Relaxed structures: MgZn5O6

Biaxial strain was applied to MgZn5O6 in the (10-10) plane. Positive strain is tensile. The atoms and the rest of the lattice relaxed, so that the only stress is the imposed one.

MgZn5O6 (P3m1), -3% biaxial strain in the (10-10) plane, relaxed in PBEsol (VASP):
{"group": "Cm", "cell": {"a": 5.816, "b": 3.149, "c": 15.124, "beta": 90.03}, "sites": [["Mg", "2a", 0.4967, 0.5, 0.4967], ["O", "2a", 0.1727, 0.5, 0.4629], ["O", "2a", 0.173, 0.5, 0.7947], ["O", "2a", 0.1733, 0.5, 0.1291], ["O", "2a", 0.4931, 0.5, 0.6266], ["O", "2a", 0.4932, 0.5, 0.9618], ["O", "2a", 0.4938, 0.5, 0.2962], ["Zn", "2a", 0.1704, 0.5, 0.6643], ["Zn", "2a", 0.1706, 0.5, 0.9985], ["Zn", "2a", 0.1713, 0.5, 0.333], ["Zn", "2a", 0.4958, 0.5, 0.8313], ["Zn", "2a", 0.4961, 0.5, 0.1656]]}

MgZn5O6 (P3m1), -1.5% biaxial strain in the (10-10) plane, relaxed in PBEsol (VASP):
{"group": "Cm", "cell": {"a": 5.718, "b": 3.198, "c": 15.358, "beta": 90.02}, "sites": [["Mg", "2a", 0.4983, 0.5, 0.4975], ["O", "2a", 0.1697, 0.5, 0.4619], ["O", "2a", 0.17, 0.5, 0.794], ["O", "2a", 0.1702, 0.5, 0.1281], ["O", "2a", 0.4963, 0.5, 0.6259], ["O", "2a", 0.4966, 0.5, 0.9611], ["O", "2a", 0.4968, 0.5, 0.2952], ["Zn", "2a", 0.1683, 0.5, 0.6653], ["Zn", "2a", 0.1686, 0.5, 0.9994], ["Zn", "2a", 0.1689, 0.5, 0.3336], ["Zn", "2a", 0.498, 0.5, 0.8323], ["Zn", "2a", 0.4982, 0.5, 0.1664]]}

MgZn5O6 (P3m1), +1.5% biaxial strain in the (10-10) plane, relaxed in PBEsol (VASP):
{"group": "Cm", "cell": {"a": 5.53, "b": 3.295, "c": 15.826, "beta": 90.02}, "sites": [["Mg", "2a", 0.4982, 0.5, 0.4987], ["O", "2a", 0.3364, 0, 0.4604], ["O", "2a", 0.337, 0, 0.7927], ["O", "2a", 0.3373, 0, 0.1267], ["O", "2a", 0.496, 0.5, 0.6248], ["O", "2a", 0.4964, 0.5, 0.9597], ["O", "2a", 0.4966, 0.5, 0.2936], ["Zn", "2a", 0.3346, 0, 0.667], ["Zn", "2a", 0.3351, 0, 0.0008], ["Zn", "2a", 0.3353, 0, 0.3349], ["Zn", "2a", 0.4984, 0.5, 0.8338], ["Zn", "2a", 0.4986, 0.5, 0.1677]]}

MgZn5O6 (P3m1), +3% biaxial strain in the (10-10) plane, relaxed in PBEsol (VASP):
{"group": "Cm", "cell": {"a": 5.438, "b": 3.344, "c": 16.06, "beta": 90.04}, "sites": [["Mg", "2a", 0.4969, 0.5, 0.4991], ["O", "2a", 0.3403, 0, 0.4597], ["O", "2a", 0.3404, 0, 0.7922], ["O", "2a", 0.341, 0, 0.1261], ["O", "2a", 0.492, 0.5, 0.6243], ["O", "2a", 0.4925, 0.5, 0.9592], ["O", "2a", 0.4932, 0.5, 0.293], ["Zn", "2a", 0.3361, 0, 0.6676], ["Zn", "2a", 0.3367, 0, 0.0014], ["Zn", "2a", 0.3375, 0, 0.3354], ["Zn", "2a", 0.4963, 0.5, 0.8344], ["Zn", "2a", 0.497, 0.5, 0.1683]]}

MgZn5O6 (P3m1), +3% biaxial strain in the (10-10) plane, other dimensions held, relaxed in PBEsol (VASP):
{"group": "Cm", "cell": {"a": 5.624, "b": 3.344, "c": 16.06, "beta": 90.0}, "sites": [["Mg", "2a", 0.0015, 0, 0.4985], ["O", "2a", 0.003, 0, 0.2936], ["O", "2a", 0.0031, 0, 0.9599], ["O", "2a", 0.0034, 0, 0.6251], ["O", "2a", 0.1633, 0.5, 0.1267], ["O", "2a", 0.1634, 0.5, 0.793], ["O", "2a", 0.1639, 0.5, 0.4601], ["Zn", "2a", 0.001, 0, 0.1675], ["Zn", "2a", 0.0012, 0, 0.8338], ["Zn", "2a", 0.1652, 0.5, 0.3346], ["Zn", "2a", 0.1653, 0.5, 0.0007], ["Zn", "2a", 0.1657, 0.5, 0.6672]]}
